Ca2Zr2SO5 (Pmn21)

This crystal was modelled from CaZrO3 (Pnma) by replacing 16.7% of the O by S in an ordered pattern.

How was it computed?
We optimised the atoms and lattice with plane-wave PBE in VASP, keeping the symmetry. We then ran the hybrid HSE06@PBE (GPAW) on the result. For comparison we relaxed it with the machine-learned potential SevenNet-l3i5.

Computing times, on virtual CPUs of a shared server
Method | k-points | One run
PBE (VASP) | 4×3×4 | not given
HSE06@PBE (GPAW) | 2×2×2 | 4.2 min on 6 CPUs
SevenNet-l3i5 | n/a | 1.1 s on 1 CPU
One run is the wall time to compute the 20-atom cell from scratch, at fixed geometry with those k-points, plus any analysis of its bands, orbitals and charges, which differs between methods.

The formation energy's elemental references include the S8 molecule.

What does the calculation predict?
Property | Method and value
Band gap (eV) | PBE gives 2.72, HSE06@PBE gives 4.22
Formation energy (eV/atom) | PBE gives −3.021, SevenNet-l3i5 gives −2.948
Volume per atom (Å³) | PBE gives 14.77, SevenNet-l3i5 gives 14.89
Bulk modulus (GPa) | SevenNet-l3i5 gives 115
Harmonic-mean electron mass (m_e) | PBE gives 0.901
Harmonic-mean hole mass (m_e) | PBE gives 1.36

In PBE the gap is direct; the valence edge is mainly S p and O p; the conduction edge is mainly Zr d.

What is known of its stability?
At 0 K, SevenNet-l3i5 finds no imaginary vibration in a supercell of 80 atoms. Its PBE energy of mixing from CaZrO3 and CaZrS3 in the Pnma structure is +45 meV/atom.

Where are the atoms?
data_Ca2Zr2SO5
_symmetry_space_group_name_H-M 'Pmn21'
_symmetry_Int_Tables_number 31
_cell_length_a 9.002
_cell_length_b 5.727
_cell_length_c 5.728
_cell_angle_alpha 90
_cell_angle_beta 90
_cell_angle_gamma 90
loop_
_atom_site_label
_atom_site_fract_x
_atom_site_fract_y
_atom_site_fract_z
O1 0.3138 0.0159 0.7435
O2 0.1873 0.4818 0.2785
S1 0 0.2673 0.8751
O3 0 0.7738 0.6116
Ca1 0 0.2267 0.4062
Ca2 0 0.7481 0.0342
Zr1 0.2748 0.2525 0.0144

Zr has 5 O at 2.06 to 2.17 and 1 S at 2.60 Å.